Tetragonal EuSr3Ti4O12 from first principles

The starting structure is that of BaSr3Ti4O12 (P4/mmm), with Ba replaced by Eu.

VASP relaxed the atoms and the lattice in PBE+U, with PBE PAW potentials (O, Ti_pv, Sr_sv, Eu), a 520 eV cutoff, Gaussian smearing of 0.05 eV, U = 6 eV on Eu f and 6×6×2 k-points along the computed cell's own vectors. The spins are collinear and spin–orbit coupling is left out, so no moment has an orbital part. An atom's moment is the part within a sphere round it, so the atoms' moments needn't add up to the cell's.

Computing times, on virtual CPUs of a shared server
Method | k-points | Work | Runs | Total CPU time
PBE+U (VASP) | 6×6×2 | 1 cell of 20 atoms, relaxed | 4 | 11 h
A total includes any relaxation, mostly from another method's geometry, and further runs for band edges, spin states, other properties or references, whose cells and meshes can differ.

The PBE+U formation energy is against the pure elements, each relaxed by the same method. It includes the fitted corrections of Wang et al. (2021) that the Materials Project uses: −0.687 eV for each O. In a test on known compounds, such values lay typically 0.05 eV per atom from measured enthalpies, and over 0.18 in one case of ten. It doesn't show whether the crystal is stable against other compounds.

The crystal is tetragonal (P4/mmm). Its 20-atom cell in POSCAR format:
EuSr3Ti4O12
1.0
3.9432 0 0
0 3.9432 0
0 0 15.7737
O Ti Sr Eu
12 4 3 1
Direct
0 0.5 0.1246
0 0.5 0.3749
0 0.5 0.6251
0 0.5 0.8754
0.5 0.5 0
0.5 0.5 0.2499
0.5 0.5 0.5
0.5 0.5 0.7501
0.5 0 0.1246
0.5 0 0.3749
0.5 0 0.6251
0.5 0 0.8754
0.5 0.5 0.1248
0.5 0.5 0.3749
0.5 0.5 0.6251
0.5 0.5 0.8752
0 0 0.2501
0 0 0.5
0 0 0.7499
0 0 0

Spin moments in μB, in the same order of atoms:
PBE+U: −0.01 0.00 0.00 −0.01 −0.02 0.00 0.00 0.00 −0.01 0.00 0.00 −0.01 0.03 0.00 0.00 0.03 0.00 0.00 0.00 6.68

Property | Method and value
Net spin moment of the 20-atom cell | PBE+U gives 7.00 μB
Formation energy | PBE+U gives −3.550 eV/atom
Volume | PBE+U gives 12.26 Å³ per atom

In PBE+U the state given has parallel spins, and a gap at the computed k-points. Its spins started with sizes of 0.6 μB on Ti and 7 μB on Eu. The crystal was relaxed from a start with parallel spins. No other order was tried, so the true one is left open. The relaxation kept the symmetry of the atoms and their starting spins. Any distortions of under 0.02 Å were then averaged out.